Relaxed structures: TiH2

In TiH2, one H atom in 16 was replaced by N, O or F. All runs used one cell of 24 atoms, in which the atoms and the lattice relaxed.

N substituting for H in TiH2 (Fm-3m), 1 in 16, relaxed in PBE (VASP):
{"group": "F-43m", "cell": {"a": 8.954}, "sites": [["H", "4a", 0, 0, 0], ["H", "4b", 0, 0, 0.5], ["H", "4c", 0.25, 0.25, 0.25], ["H", "24f", 0, 0, 0.2473], ["H", "24g", 0.0077, 0.25, 0.25], ["N", "4d", 0.25, 0.25, 0.75], ["Ti", "16e", 0.1246, 0.1246, 0.1246], ["Ti", "16e", 0.1262, 0.1262, 0.6262]]}

O substituting for H in TiH2 (Fm-3m), 1 in 16, relaxed in PBE (VASP):
{"group": "F-43m", "cell": {"a": 8.942}, "sites": [["H", "4a", 0, 0, 0], ["H", "4b", 0, 0, 0.5], ["H", "4c", 0.25, 0.25, 0.25], ["H", "24f", 0, 0, 0.2479], ["H", "24g", 0.0069, 0.25, 0.25], ["O", "4d", 0.25, 0.25, 0.75], ["Ti", "16e", 0.1241, 0.1241, 0.6241], ["Ti", "16e", 0.1246, 0.1246, 0.1246]]}

F substituting for H in TiH2 (Fm-3m), 1 in 16, relaxed in PBE (VASP):
{"group": "F-43m", "cell": {"a": 8.974}, "sites": [["F", "4d", 0.25, 0.25, 0.75], ["H", "4a", 0, 0, 0], ["H", "4b", 0, 0, 0.5], ["H", "4c", 0.25, 0.25, 0.25], ["H", "24f", 0, 0, 0.2486], ["H", "24g", 0.0047, 0.25, 0.25], ["Ti", "16e", 0.119, 0.119, 0.619], ["Ti", "16e", 0.1246, 0.1246, 0.1246]]}
